Relaxed structures: RbBiS2

In RbBiS2, every Rb atom was replaced by Na, Cs or Tl. Each began in the structure of RbBiS2, and the atoms and the lattice relaxed within its symmetry.

RbBiS2 (R3m), relaxed in PBEsol (VASP):
{"group": "R3m", "cell": {"a": 4.101, "c": 23.171}, "sites": [["Bi", "3a", 0, 0, 0.8313], ["Rb", "3a", 0, 0, 0.9999], ["S", "3a", 0, 0, 0.2323], ["S", "3a", 0, 0, 0.4304]]}

RbBiS2 (R3m), relaxed in WC (GPAW):
{"group": "R3m", "cell": {"a": 4.102, "c": 23.176}, "sites": [["Bi", "3a", 0, 0, 0.8313], ["Rb", "3a", 0, 0, 0.9999], ["S", "3a", 0, 0, 0.2323], ["S", "3a", 0, 0, 0.4304]]}

RbBiS2 (R3m), relaxed in TM (VASP):
{"group": "R3m", "cell": {"a": 4.1, "c": 23.352}, "sites": [["Bi", "3a", 0, 0, 0.8313], ["Rb", "3a", 0, 0, 0.9996], ["S", "3a", 0, 0, 0.2324], ["S", "3a", 0, 0, 0.4304]]}

RbBiS2 (R3m), relaxed in HSE06 (VASP):
{"group": "R3m", "cell": {"a": 4.131, "c": 23.445}, "sites": [["Bi", "3a", 0, 0, 0.8313], ["Rb", "3a", 0, 0, 0], ["S", "3a", 0, 0, 0.2309], ["S", "3a", 0, 0, 0.4316]]}

NaBiS2 (R3m), relaxed in PBEsol (VASP):
{"group": "R3m", "cell": {"a": 3.976, "c": 20.979}, "sites": [["Bi", "3a", 0, 0, 0.8309], ["Na", "3a", 0, 0, 0.0011], ["S", "3a", 0, 0, 0.2422], ["S", "3a", 0, 0, 0.4196]]}

NaBiS2 (R3m), relaxed in WC (GPAW):
{"group": "R3m", "cell": {"a": 3.98, "c": 21.016}, "sites": [["Bi", "3a", 0, 0, 0.8309], ["Na", "3a", 0, 0, 0.0011], ["S", "3a", 0, 0, 0.2421], ["S", "3a", 0, 0, 0.4197]]}

NaBiS2 (R3m), relaxed in r2SCAN (VASP):
{"group": "R3m", "cell": {"a": 4.002, "c": 21.097}, "sites": [["Bi", "3a", 0, 0, 0.169], ["Na", "3a", 0, 0, 0.9991], ["S", "3a", 0, 0, 0.5803], ["S", "3a", 0, 0, 0.7578]]}

NaBiS2 (R3m), relaxed in TM (VASP):
{"group": "R3m", "cell": {"a": 3.96, "c": 20.997}, "sites": [["Bi", "3a", 0, 0, 0.1689], ["Na", "3a", 0, 0, 0.9997], ["S", "3a", 0, 0, 0.5811], ["S", "3a", 0, 0, 0.7565]]}

CsBiS2 (R3m), relaxed in PBEsol (VASP):
{"group": "R3m", "cell": {"a": 4.133, "c": 24.084}, "sites": [["Bi", "3a", 0, 0, 0.1687], ["Cs", "3a", 0, 0, 0.0003], ["S", "3a", 0, 0, 0.5663], ["S", "3a", 0, 0, 0.771]]}

CsBiS2 (R3m), relaxed in WC (GPAW):
{"group": "R3m", "cell": {"a": 4.135, "c": 24.072}, "sites": [["Bi", "3a", 0, 0, 0.8313], ["Cs", "3a", 0, 0, 0.9997], ["S", "3a", 0, 0, 0.2291], ["S", "3a", 0, 0, 0.4336]]}

CsBiS2 (R3m), relaxed in TM (VASP):
{"group": "R3m", "cell": {"a": 4.131, "c": 24.385}, "sites": [["Bi", "3a", 0, 0, 0.8314], ["Cs", "3a", 0, 0, 0.9995], ["S", "3a", 0, 0, 0.2288], ["S", "3a", 0, 0, 0.434]]}

TlBiS2 (R3m), relaxed in PBEsol (VASP):
{"group": "R3m", "cell": {"a": 4.036, "c": 22.466}, "sites": [["Bi", "3a", 0, 0, 0.8316], ["S", "3a", 0, 0, 0.2338], ["S", "3a", 0, 0, 0.4249], ["Tl", "3a", 0, 0, 0.0034]]}

TlBiS2 (R3m), relaxed in WC (GPAW):
{"group": "R3m", "cell": {"a": 4.035, "c": 22.423}, "sites": [["Bi", "3a", 0, 0, 0.8316], ["S", "3a", 0, 0, 0.2342], ["S", "3a", 0, 0, 0.4246], ["Tl", "3a", 0, 0, 0.0034]]}

TlBiS2 (R3m), relaxed in TM (VASP):
{"group": "R3m", "cell": {"a": 4.028, "c": 22.839}, "sites": [["Bi", "3a", 0, 0, 0.8316], ["S", "3a", 0, 0, 0.2338], ["S", "3a", 0, 0, 0.426], ["Tl", "3a", 0, 0, 0.0024]]}

CsBiS2 (R3m), held on the lattice of RbBiS2, relaxed in PBEsol (VASP):
{"group": "R3m", "cell": {"a": 4.101, "c": 23.171}, "sites": [["Bi", "3a", 0, 0, 0.1687], ["Cs", "3a", 0, 0, 0.0004], ["S", "3a", 0, 0, 0.5676], ["S", "3a", 0, 0, 0.7695]]}

CsBiS2 (R3m), held on the lattice of RbBiS2, relaxed in WC (GPAW):
{"group": "R3m", "cell": {"a": 4.102, "c": 23.176}, "sites": [["Bi", "3a", 0, 0, 0.1687], ["Cs", "3a", 0, 0, 0.0004], ["S", "3a", 0, 0, 0.5676], ["S", "3a", 0, 0, 0.7695]]}

CsBiS2 (R3m), held on the lattice of RbBiS2, relaxed in r2SCAN (VASP):
{"group": "R3m", "cell": {"a": 4.138, "c": 23.447}, "sites": [["Bi", "3a", 0, 0, 0.1687], ["Cs", "3a", 0, 0, 0.0004], ["S", "3a", 0, 0, 0.5667], ["S", "3a", 0, 0, 0.7704]]}

CsBiS2 (R3m), held on the lattice of RbBiS2, relaxed in TM (VASP):
{"group": "R3m", "cell": {"a": 4.1, "c": 23.353}, "sites": [["Bi", "3a", 0, 0, 0.8314], ["Cs", "3a", 0, 0, 0.9994], ["S", "3a", 0, 0, 0.2303], ["S", "3a", 0, 0, 0.4328]]}

CsBiS2 (R3m), held on the lattice of RbBiS2, relaxed in HSE06 (VASP):
{"group": "R3m", "cell": {"a": 4.132, "c": 23.445}, "sites": [["Bi", "3a", 0, 0, 0.8313], ["Cs", "3a", 0, 0, 0.9997], ["S", "3a", 0, 0, 0.2292], ["S", "3a", 0, 0, 0.4337]]}
